Relaxed structures: Cd3SSeTe

One point defect at a time was put into Cd3SSeTe: S vacancy; Cd vacancy (next to 3 S and 1 Se); Ar interstitial. The perfect cell has 24 atoms. Its lattice was held, and the atoms relaxed.

Cd3SSeTe (P3m1), relaxed in r2SCAN (VASP):
{"group": "P3m1", "cell": {"a": 4.38, "c": 10.75}, "sites": [["Cd", "1a", 0, 0, 0.342], ["Cd", "1b", "1/3", "2/3", 0.6434], ["Cd", "1c", "2/3", "1/3", 0.0134], ["S", "1b", "1/3", "2/3", 0.4069], ["Se", "1a", 0, 0, 0.0942], ["Te", "1c", "2/3", "1/3", 0.7502]]}

A neutral S vacancy in Cd3SSeTe (P3m1), 24-atom cell, relaxed in r2SCAN (VASP):
{"group": "P3m1", "cell": {"a": 8.759, "c": 10.75}, "sites": [["Cd", "1a", 0, 0, 0.9761], ["Cd", "1b", "1/3", "2/3", 0.4459], ["Cd", "1c", "2/3", "1/3", 0.6638], ["Cd", "3d", 0.0043, 0.5021, 0.9945], ["Cd", "3d", 0.1624, 0.3248, 0.6475], ["Cd", "3d", 0.3427, 0.1714, 0.3404], ["S", "3d", 0.3371, 0.1686, 0.5836], ["Se", "1c", "2/3", "1/3", 0.914], ["Se", "3d", 0.1693, 0.3387, 0.8961], ["Te", "1a", 0, 0, 0.2401], ["Te", "3d", 0.0314, 0.5157, 0.2601]]}

A neutral S vacancy in Cd3SSeTe (P3m1), 24-atom cell, relaxed in PBEsol (VASP):
{"group": "P3m1", "cell": {"a": 8.677, "c": 10.668}, "sites": [["Cd", "1a", 0, 0, 0.4487], ["Cd", "1b", "1/3", "2/3", 0.6643], ["Cd", "1c", "2/3", "1/3", 0.9765], ["Cd", "3d", 0.0104, 0.5052, 0.3398], ["Cd", "3d", 0.1641, 0.3283, 0.995], ["Cd", "3d", 0.342, 0.171, 0.6467], ["S", "3d", 0.0045, 0.5022, 0.5826], ["Se", "1b", "1/3", "2/3", 0.915], ["Se", "3d", 0.3281, 0.1641, 0.8958], ["Te", "1c", "2/3", "1/3", 0.2401], ["Te", "3d", 0.1491, 0.2983, 0.2608]]}

A neutral Cd vacancy (next to 3 S and 1 Se) in Cd3SSeTe (P3m1), 24-atom cell, relaxed in r2SCAN (VASP):
{"group": "P3m1", "cell": {"a": 8.759, "c": 10.75}, "sites": [["Cd", "1b", "1/3", "2/3", 0.977], ["Cd", "1c", "2/3", "1/3", 0.3651], ["Cd", "3d", 0.0095, 0.5047, 0.6561], ["Cd", "3d", 0.1668, 0.3335, 0.3704], ["Cd", "3d", 0.3187, 0.1593, 0.9769], ["S", "1c", "2/3", "1/3", 0.5973], ["S", "3d", 0.1694, 0.3389, 0.5974], ["Se", "1a", 0, 0, 0.8852], ["Se", "3d", 0.5015, 0.003, 0.9081], ["Te", "1b", "1/3", "2/3", 0.247], ["Te", "3d", 0.332, 0.166, 0.2481]]}

A neutral Cd vacancy (next to 3 S and 1 Se) in Cd3SSeTe (P3m1), 24-atom cell, relaxed in PBEsol (VASP):
{"group": "P3m1", "cell": {"a": 8.677, "c": 10.668}, "sites": [["Cd", "1b", "1/3", "2/3", 0.9775], ["Cd", "1c", "2/3", "1/3", 0.3651], ["Cd", "3d", 0.0105, 0.5053, 0.6554], ["Cd", "3d", 0.1671, 0.3342, 0.3709], ["Cd", "3d", 0.3174, 0.1587, 0.9779], ["S", "1c", "2/3", "1/3", 0.5974], ["S", "3d", 0.1678, 0.3357, 0.5984], ["Se", "1a", 0, 0, 0.881], ["Se", "3d", 0.5017, 0.0035, 0.9078], ["Te", "1b", "1/3", "2/3", 0.2468], ["Te", "3d", 0.3314, 0.1657, 0.2477]]}

A neutral Ar interstitial in Cd3SSeTe (P3m1), 24-atom cell, relaxed in r2SCAN (VASP):
{"group": "P3m1", "cell": {"a": 8.759, "c": 10.75}, "sites": [["Ar", "1a", 0, 0, 0.0782], ["Cd", "1a", 0, 0, 0.3639], ["Cd", "1b", "1/3", "2/3", 0.641], ["Cd", "1c", "2/3", "1/3", 0.9813], ["Cd", "3d", 0.1756, 0.3513, 0.9858], ["Cd", "3d", 0.3337, 0.1668, 0.6602], ["Cd", "3d", 0.5034, 0.0069, 0.3612], ["S", "1a", 0, 0, 0.5988], ["S", "3d", 0.5012, 0.0024, 0.5956], ["Se", "1b", "1/3", "2/3", 0.8906], ["Se", "3d", 0.3376, 0.1688, 0.9049], ["Te", "1c", "2/3", "1/3", 0.2464], ["Te", "3d", 0.1714, 0.3427, 0.258]]}

A neutral Ar interstitial in Cd3SSeTe (P3m1), 24-atom cell, relaxed in PBEsol (VASP):
{"group": "P3m1", "cell": {"a": 8.677, "c": 10.668}, "sites": [["Ar", "1a", 0, 0, 0.0796], ["Cd", "1a", 0, 0, 0.3654], ["Cd", "1b", "1/3", "2/3", 0.6393], ["Cd", "1c", "2/3", "1/3", 0.981], ["Cd", "3d", 0.1761, 0.3522, 0.9853], ["Cd", "3d", 0.3337, 0.1669, 0.6604], ["Cd", "3d", 0.5035, 0.0069, 0.3619], ["S", "1a", 0, 0, 0.5995], ["S", "3d", 0.5014, 0.0029, 0.5958], ["Se", "1b", "1/3", "2/3", 0.8886], ["Se", "3d", 0.3366, 0.1683, 0.9055], ["Te", "1c", "2/3", "1/3", 0.2459], ["Te", "3d", 0.1713, 0.3427, 0.2573]]}
